Computed properties of Au3POSe3 (Cm)

This crystal was built from Cu3POSe3 (Cm) by replacing Cu by Au.

How was it computed?
The geometry is from r2SCAN (VASP, 520 eV cutoff) under symmetry constraints. Values from PBEsol (Quantum ESPRESSO) and the machine-learned potential SevenNet-0 follow a separate relaxation.

Computing times, on virtual CPUs of a shared Intel Xeon server
Method | k-points | One run
r2SCAN (VASP) | 6×6×6 | not given
r2SCAN (GPAW) | 6×6×6 | 8 min on 8 CPUs
PBEsol (Quantum ESPRESSO) | 6×6×6 | not given
rMGGAC (VASP) | 6×6×6 | not given
r2SCAN+D3(BJ) (VASP) | 6×6×6 | not given
HSE06 (VASP) | 6×6×6 | not given
SevenNet-0 | n/a | under 1 s on 1 CPU
One run is the wall time to compute the 8-atom cell from scratch, at fixed geometry with those k-points, plus any analysis of its bands, orbitals and charges, which differs between methods. HSE06 (VASP) takes its exact exchange from every second k-point along each axis.

A machine-learned potential finds that this structure, once disturbed, distorts and gains at least 50 meV per atom. The formation energy's elemental references include orthorhombic P. The density of states is a broadened average over interpolated bands, and can be 20% or more from the value at the Fermi level itself.

Where are the atoms?
{"space_group": "Cm (No. 8)", "abc_angstrom": [9.519, 7.638, 6.691], "angles": [90, 125.72, 90], "sites": [["O", "2a", 0.3724, 0, 0.7949], ["P", "2a", 0.5629, 0, 0.9353], ["Au", "2a", 0.9802, 0, 0.0311], ["Au", "4b", 0.0024, 0.2682, 0.3525], ["Se", "2a", 0.6635, 0, 0.7003], ["Se", "4b", 0.1924, 0.2618, 0.1949]]}

What is known of its stability?
At 0 K, SevenNet-0 finds a vibration that is very soft or unstable.

What does the calculation predict?
Property | Method and value
Formation energy (eV/atom) | r2SCAN gives −0.223, PBEsol gives −0.161, SevenNet-0 gives −0.267
Volume per atom (Å³) | r2SCAN gives 24.68, PBEsol gives 24.27, SevenNet-0 gives 25.96
Density of states at E_F (states/eV per atom) | r2SCAN gives 0.08, PBEsol gives 0.14

It has no band gap in r2SCAN, and the states at the Fermi level are mainly Au d and Se p. It has none in HSE06 either.